Sn5CdS3Se3 (Pmm2)

This crystal was built from Pb5CdS3Se3 (Pmm2; itself made from PbS by substitution) by replacing Pb by Sn.

The geometry is from PBEsol (our DFT code, 420 eV cutoff) under symmetry constraints. Values from the machine-learned potential PET-OMat-S and r2SCAN (our DFT code) follow a separate relaxation.

Computing times, on virtual CPUs of a shared AMD EPYC server
Method | k-points | One run
PBEsol (our DFT code) | 7×5×3 | 81 s on 1 CPU
r2SCAN (our DFT code) | 7×5×3 | 76 s on 1 CPU
TASK (VASP) | 7×5×3 | not given
PET-OMat-S | n/a | under 1 s on 1 CPU
One run is the wall time to compute the 12-atom cell from scratch, at fixed geometry with those k-points, plus any analysis of its bands, orbitals and charges, which differs between methods.

A machine-learned potential finds that this structure, once disturbed, distorts and gains at least 13 meV per atom. The formation energy's elemental references include the S8 molecule.

Orthorhombic, Pmm2 (No. 25), with a = 4.101 Å, b = 5.812 Å, c = 12.247 Å
S 1c (1/2, 0, 0.8333), 1b (0, 1/2, 0.0114), 1c (1/2, 0, 0.5032)
Se 1b (0, 1/2, 0.3194), 1b (0, 1/2, 0.6701), 1c (1/2, 0, 0.1671)
Cd 1d (1/2, 1/2, 0.1571)
Sn 1a (0, 0, 0.9973), 1a (0, 0, 0.3364), 1d (1/2, 1/2, 0.4959), 1a (0, 0, 0.6671), 1d (1/2, 1/2, 0.8418)

Cd has 2 S at 2.72 and 4 Se at 2.86 to 2.91 Å.

Method | Formation energy (eV/atom) | Volume per atom (Å³) | Highest TO phonon at Γ (cm⁻¹)
PBEsol | −0.455 | 24.33 | 209
PET-OMat-S | −0.430 | 25.81 | 203
r2SCAN | −0.444 | 25.36 | 219

It has no band gap in PBEsol.

At 0 K, PBEsol finds it unstable, with imaginary vibration at the zone centre (down to 58i cm⁻¹).